Relaxed structures: Pd3P2S8

Sheets with different numbers of (0001) layers were taken from layered Pd3P2S8, stacked as in the bulk. Each sheet stands free in vacuum, and its atoms and in-plane lattice relaxed.

A sheet of Pd3P2S8 (P-3m1), 1 layer, relaxed in PBE+D3(BJ) (VASP):
13
Lattice="6.7758 0 0 -3.3879 5.868 0 0 0 21.7169" pbc="T T F"
S 3.388 1.956 6.489
P 3.388 1.956 8.39
S 1.802 1.04 9.478
S 4.974 1.04 9.478
S 3.388 3.788 9.478
Pd 3.388 0 10.858
Pd -1.694 2.934 10.858
Pd 1.694 2.934 10.858
S 0 2.08 12.239
S -1.586 4.828 12.239
S 1.586 4.828 12.239
P 0 3.912 13.327
S 0 3.912 15.228

A sheet of Pd3P2S8 (P-3m1), 2 layers, relaxed in PBE+D3(BJ) (VASP):
26
Lattice="6.7748 0 0 -3.3874 5.8672 0 0 0 28.9742" pbc="T T F"
S 3.387 1.956 6.46
P 3.387 1.956 8.361
S 1.801 1.04 9.45
S 4.973 1.04 9.45
S 3.387 3.787 9.45
Pd 3.387 0.002 10.831
Pd 1.695 2.933 10.831
Pd 5.079 2.933 10.831
S 0 2.075 12.21
S -1.59 4.829 12.21
S 1.59 4.829 12.21
P 0 3.911 13.28
S 3.387 1.956 13.779
S 0 3.911 15.195
P 3.387 1.956 15.694
S 1.797 1.038 16.764
S 4.978 1.038 16.764
S 3.387 3.792 16.764
Pd -1.692 2.935 18.143
Pd 1.692 2.935 18.143
Pd 0 5.865 18.143
S 0 2.08 19.524
S -1.586 4.827 19.524
S 1.586 4.827 19.524
P 0 3.911 20.614
S 0 3.911 22.514

A sheet of Pd3P2S8 (P-3m1), 3 layers, relaxed in PBE+D3(BJ) (VASP):
39
Lattice="6.7767 0 0 -3.3884 5.8688 0 0 0 36.2315" pbc="T T F"
S 3.388 1.956 6.445
P 3.388 1.956 8.345
S 1.802 1.041 9.435
S 4.975 1.041 9.435
S 3.388 3.788 9.435
Pd 3.388 0.002 10.815
Pd 1.696 2.933 10.815
Pd 5.081 2.933 10.815
S 0 2.076 12.194
S -1.59 4.831 12.194
S 1.59 4.831 12.194
P 0 3.913 13.264
S 3.388 1.956 13.752
S 0 3.913 15.179
P 3.388 1.956 15.667
S 1.798 1.038 16.737
S 4.978 1.038 16.737
S 3.388 3.792 16.737
Pd 3.388 0 18.116
Pd -1.694 2.934 18.116
Pd 1.694 2.934 18.116
S 0 2.077 19.494
S -1.59 4.831 19.494
S 1.59 4.831 19.494
P 0 3.913 20.564
S 3.388 1.956 21.052
S 0 3.913 22.479
P 3.388 1.956 22.967
S 1.798 1.038 24.038
S 4.979 1.038 24.038
S 3.388 3.792 24.038
Pd -1.693 2.935 25.416
Pd 1.693 2.935 25.416
Pd 0 5.867 25.416
S 0 2.081 26.797
S -1.586 4.828 26.797
S 1.586 4.828 26.797
P 0 3.913 27.886
S 0 3.913 29.787
